Relaxed structures: VPt12Pd3

The amount of Au in VPt12Pd3 was varied, by putting it in place of one Pt atom (site 3 of 5) in cells of 64, 32 and 16 atoms. In each cell the atoms and the lattice relaxed.

VPt12Pd3 (P4/mmm), relaxed in r2SCAN+SOC:
{"group": "P4/mmm", "cell": {"a": 3.912, "c": 15.694}, "sites": [["Pd", "1b", 0, 0, 0.5], ["Pd", "2g", 0, 0, 0.2479], ["Pt", "1c", 0.5, 0.5, 0], ["Pt", "1d", 0.5, 0.5, 0.5], ["Pt", "2h", 0.5, 0.5, 0.2469], ["Pt", "4i", 0, 0.5, 0.1187], ["Pt", "4i", 0, 0.5, 0.3741], ["V", "1a", 0, 0, 0]]}

VPt12Pd3 (P4/mmm), relaxed in HSE03+SOC:
{"group": "P4/mmm", "cell": {"a": 3.901, "c": 15.68}, "sites": [["Pd", "1b", 0, 0, 0.5], ["Pd", "2g", 0, 0, 0.2468], ["Pt", "1c", 0.5, 0.5, 0], ["Pt", "1d", 0.5, 0.5, 0.5], ["Pt", "2h", 0.5, 0.5, 0.2464], ["Pt", "4i", 0, 0.5, 0.1178], ["Pt", "4i", 0, 0.5, 0.3739], ["V", "1a", 0, 0, 0]]}

VPt12Pd3 (P4/mmm), relaxed in HSE06:
{"group": "P4/mmm", "cell": {"a": 3.893, "c": 15.701}, "sites": [["Pd", "1b", 0, 0, 0.5], ["Pd", "2g", 0, 0, 0.2458], ["Pt", "1c", 0.5, 0.5, 0], ["Pt", "1d", 0.5, 0.5, 0.5], ["Pt", "2h", 0.5, 0.5, 0.2465], ["Pt", "4i", 0, 0.5, 0.1174], ["Pt", "4i", 0, 0.5, 0.3739], ["V", "1a", 0, 0, 0]]}

Au substituting for Pt (site 3 of 5) in VPt12Pd3 (P4/mmm), 2.08% Au, relaxed in r2SCAN:
{"group": "I4mm", "cell": {"a": 7.833, "c": 31.396}, "sites": [["Au", "2a", 0, 0, 0.3735], ["Pd", "8c", 0.2492, 0.2492, 0.8739], ["Pd", "8c", 0.2494, 0.2494, 0.0001], ["Pd", "8c", 0.2499, 0.2499, 0.6262], ["Pt", "2a", 0, 0, 0.1266], ["Pt", "2a", 0, 0, 0.25], ["Pt", "2a", 0, 0, 0.5], ["Pt", "2a", 0, 0, 0.6261], ["Pt", "2a", 0, 0, 0.7499], ["Pt", "2a", 0, 0, 0.8734], ["Pt", "2a", 0, 0, 0.9999], ["Pt", "4b", 0, 0.5, 0.0007], ["Pt", "4b", 0, 0.5, 0.1264], ["Pt", "4b", 0, 0.5, 0.2496], ["Pt", "4b", 0, 0.5, 0.3736], ["Pt", "8d", 0, 0.2494, 0.0631], ["Pt", "8d", 0, 0.2496, 0.6905], ["Pt", "8d", 0, 0.25, 0.1905], ["Pt", "8d", 0, 0.25, 0.9371], ["Pt", "8d", 0, 0.25, 0.8093], ["Pt", "8d", 0, 0.2501, 0.5629], ["Pt", "8d", 0, 0.2517, 0.4379], ["Pt", "8d", 0, 0.2518, 0.3086], ["V", "8c", 0.2499, 0.2499, 0.7499]]}

Au substituting for Pt (site 3 of 5) in VPt12Pd3 (P4/mmm), 2.08% Au, relaxed in PBEsol:
{"group": "I4mm", "cell": {"a": 7.782, "c": 31.224}, "sites": [["Au", "2a", 0, 0, 0.3736], ["Pd", "8c", 0.2491, 0.2491, 0.8742], ["Pd", "8c", 0.2495, 0.2495, 0.0001], ["Pd", "8c", 0.25, 0.25, 0.6259], ["Pt", "2a", 0, 0, 0.1265], ["Pt", "2a", 0, 0, 0.25], ["Pt", "2a", 0, 0, 0.5], ["Pt", "2a", 0, 0, 0.626], ["Pt", "2a", 0, 0, 0.7499], ["Pt", "2a", 0, 0, 0.8735], ["Pt", "2a", 0, 0, 0.9999], ["Pt", "4b", 0, 0.5, 0.0006], ["Pt", "4b", 0, 0.5, 0.1263], ["Pt", "4b", 0, 0.5, 0.2496], ["Pt", "4b", 0, 0.5, 0.3737], ["Pt", "8d", 0, 0.2495, 0.063], ["Pt", "8d", 0, 0.2497, 0.6902], ["Pt", "8d", 0, 0.25, 0.1903], ["Pt", "8d", 0, 0.25, 0.8096], ["Pt", "8d", 0, 0.25, 0.9372], ["Pt", "8d", 0, 0.2501, 0.5628], ["Pt", "8d", 0, 0.2516, 0.4379], ["Pt", "8d", 0, 0.2517, 0.309], ["V", "8c", 0.2499, 0.2499, 0.7499]]}

Au substituting for Pt (site 3 of 5) in VPt12Pd3 (P4/mmm), 4.17% Au, relaxed in r2SCAN:
{"group": "I4mm", "cell": {"a": 5.544, "c": 31.433}, "sites": [["Au", "2a", 0, 0, 0.1231], ["Pd", "4b", 0, 0.5, 0.1238], ["Pd", "4b", 0, 0.5, 0.2504], ["Pd", "4b", 0, 0.5, 0.3763], ["Pt", "2a", 0, 0, 0.25], ["Pt", "2a", 0, 0, 0.3764], ["Pt", "2a", 0, 0, 0.4992], ["Pt", "2a", 0, 0, 0.6235], ["Pt", "2a", 0, 0, 0.7513], ["Pt", "2a", 0, 0, 0.8766], ["Pt", "2a", 0, 0, 0.9999], ["Pt", "8c", 0.2482, 0.2482, 0.5584], ["Pt", "8c", 0.2482, 0.2482, 0.6878], ["Pt", "8c", 0.2497, 0.2497, 0.3132], ["Pt", "8c", 0.2498, 0.2498, 0.9405], ["V", "4b", 0, 0.5, 0.4997]]}

Au substituting for Pt (site 3 of 5) in VPt12Pd3 (P4/mmm), 4.17% Au, relaxed in PBEsol:
{"group": "I4mm", "cell": {"a": 5.512, "c": 31.198}, "sites": [["Au", "2a", 0, 0, 0.1233], ["Pd", "4b", 0, 0.5, 0.1242], ["Pd", "4b", 0, 0.5, 0.2503], ["Pd", "4b", 0, 0.5, 0.3759], ["Pt", "2a", 0, 0, 0.25], ["Pt", "2a", 0, 0, 0.3762], ["Pt", "2a", 0, 0, 0.4992], ["Pt", "2a", 0, 0, 0.6237], ["Pt", "2a", 0, 0, 0.7511], ["Pt", "2a", 0, 0, 0.8763], ["Pt", "2a", 0, 0, 0.9999], ["Pt", "8c", 0.2483, 0.2483, 0.5588], ["Pt", "8c", 0.2484, 0.2484, 0.6878], ["Pt", "8c", 0.2497, 0.2497, 0.3131], ["Pt", "8c", 0.2497, 0.2497, 0.9402], ["V", "4b", 0, 0.5, 0.4998]]}

Au substituting for Pt (site 3 of 5) in VPt12Pd3 (P4/mmm), 8.33% Au, relaxed in r2SCAN:
16
Lattice="3.9249 0 0 0 3.9249 0 0 0 15.7465" pbc="T T T"
Pt 1.962 0 1.816
Pt 0 1.962 1.816
Pd 0 0 3.916
Au 1.962 1.962 3.884
Pt 1.962 0 5.944
Pt 0 1.962 5.944
Pd 0 0 7.896
Pt 1.962 1.962 7.913
Pt 1.962 0 9.868
Pt 0 1.962 9.868
Pd 0 0 11.847
Pt 1.962 1.962 11.85
Pt 1.962 0 13.858
Pt 0 1.962 13.858
V 0 0 15.727
Pt 1.962 1.962 15.714

Au substituting for Pt (site 3 of 5) in VPt12Pd3 (P4/mmm), 8.33% Au, relaxed in PBEsol:
16
Lattice="3.8986 0 0 0 3.8986 0 0 0 15.6529" pbc="T T T"
Pt 1.949 0 1.82
Pt 0 1.949 1.82
Pd 0 0 3.899
Au 1.949 1.949 3.866
Pt 1.949 0 5.905
Pt 0 1.949 5.905
Pd 0 0 7.847
Pt 1.949 1.949 7.86
Pt 1.949 0 9.806
Pt 0 1.949 9.806
Pd 0 0 11.768
Pt 1.949 1.949 11.777
Pt 1.949 0 13.768
Pt 0 1.949 13.768
V 0 0 15.638
Pt 1.949 1.949 15.624

Au substituting for Pt (site 3 of 5) in VPt12Pd3 (P4/mmm), 8.33% Au, relaxed in r2SCAN+SOC:
16
Lattice="3.9241 0 0 0 3.9241 0 0 0 15.7417" pbc="T T T"
Pt 1.962 0 1.819
Pt 0 1.962 1.819
Pd 0 0 3.915
Au 1.962 1.962 3.883
Pt 1.962 0 5.938
Pt 0 1.962 5.938
Pd 0 0 7.894
Pt 1.962 1.962 7.906
Pt 1.962 0 9.867
Pt 0 1.962 9.867
Pd 0 0 11.839
Pt 1.962 1.962 11.851
Pt 1.962 0 13.854
Pt 0 1.962 13.854
V 0 0 15.722
Pt 1.962 1.962 15.71

Au substituting for Pt (site 3 of 5) in VPt12Pd3 (P4/mmm), 8.33% Au, relaxed in HSE03+SOC:
16
Lattice="3.9151 0 0 0 3.9151 0 0 0 15.7222" pbc="T T T"
Pt 1.958 0 1.801
Pt 0 1.958 1.801
Pd 0 0 3.893
Au 1.958 1.958 3.873
Pt 1.958 0 5.931
Pt 0 1.958 5.931
Pd 0 0 7.885
Pt 1.958 1.958 7.901
Pt 1.958 0 9.857
Pt 0 1.958 9.857
Pd 0 0 11.84
Pt 1.958 1.958 11.841
Pt 1.958 0 13.849
Pt 0 1.958 13.849
V 0 0 15.699
Pt 1.958 1.958 15.689

Au substituting for Pt (site 3 of 5) in VPt12Pd3 (P4/mmm), 8.33% Au, relaxed in HSE06:
16
Lattice="3.9072 0 0 0 3.9072 0 0 0 15.7551" pbc="T T T"
Pt 1.954 0 1.798
Pt 0 1.954 1.798
Pd 0 0 3.889
Au 1.954 1.954 3.88
Pt 1.954 0 5.946
Pt 0 1.954 5.946
Pd 0 0 7.901
Pt 1.954 1.954 7.924
Pt 1.954 0 9.877
Pt 0 1.954 9.877
Pd 0 0 11.879
Pt 1.954 1.954 11.865
Pt 1.954 0 13.884
Pt 0 1.954 13.884
V 0 0 15.731
Pt 1.954 1.954 15.719
